Relaxed structures: CsH2PO4

In CsH2PO4, a fraction x of the P atoms was replaced by As. Every composition used one cell of 16 atoms with 2 of these sites, and the atoms and the lattice relaxed.

Cs2H4AsPO8 (C2), relaxed in PBEsol (VASP):
{"group": "C2", "cell": {"a": 11.071, "b": 7.705, "c": 7.896, "beta": 134.41}, "sites": [["As", "2a", 0, 0.5117, 0], ["Cs", "2a", 0, 0.0017, 0], ["Cs", "2b", 0, 0.7514, 0.5], ["H", "4c", 0.133, 0.3766, 0.8929], ["H", "4c", 0.2291, 0.1377, 0.5973], ["O", "4c", 0.09, 0.1416, 0.4555], ["O", "4c", 0.1008, 0.6334, 0.2468], ["O", "4c", 0.1337, 0.3722, 0.7231], ["O", "4c", 0.1459, 0.3769, 0.0449], ["P", "2b", 0, 0.2628, 0.5]]}

CsH2AsO4 (Fdd2), relaxed in HSE06 (VASP):
{"group": "Fdd2", "cell": {"a": 11.279, "b": 11.659, "c": 7.944}, "sites": [["As", "8a", 0, 0, 0.7671], ["Cs", "8a", 0, 0, 0.2471], ["H", "16b", 0.0721, 0.2075, 0.8825], ["O", "16b", 0.0244, 0.3815, 0.3789], ["O", "16b", 0.1184, 0.0244, 0.6326]]}

CsH2AsO4 (Fdd2), relaxed in PBEsol (VASP):
{"group": "Fdd2", "cell": {"a": 11.218, "b": 11.438, "c": 7.795}, "sites": [["As", "8a", 0, 0, 0.7632], ["Cs", "8a", 0, 0, 0.2518], ["H", "16b", 0.0646, 0.2023, 0.8816], ["O", "16b", 0.0248, 0.3786, 0.383], ["O", "16b", 0.1212, 0.0248, 0.629]]}

CsH2AsO4 (Fdd2), relaxed in r2SCAN (VASP):
{"group": "Fdd2", "cell": {"a": 11.184, "b": 11.572, "c": 7.878}, "sites": [["As", "8a", 0, 0, 0.7668], ["Cs", "8a", 0, 0, 0.2494], ["H", "16b", 0.0697, 0.2082, 0.8818], ["O", "16b", 0.0266, 0.3802, 0.3794], ["O", "16b", 0.1199, 0.0263, 0.6317]]}
